Relaxed structures: Fe2PO5

In Fe2PO5, every P atom was replaced by N, As or Sb. Each began in the structure of Fe2PO5, and the atoms and the lattice relaxed within its symmetry.

Fe2AsO5 (I41/amd), held on the lattice of Fe2PO5, spin-polarized, relaxed in PBEsol (VASP):
{"group": "I4_1/amd", "origin": 2, "cell": {"a": 5.335, "c": 12.442}, "sites": [["As", "4b", 0, 0.25, 0.375], ["Fe", "8c", 0, 0, 0], ["O", "4a", 0, 0.25, 0.875], ["O", "16h", 0, 0.0067, 0.702]]}
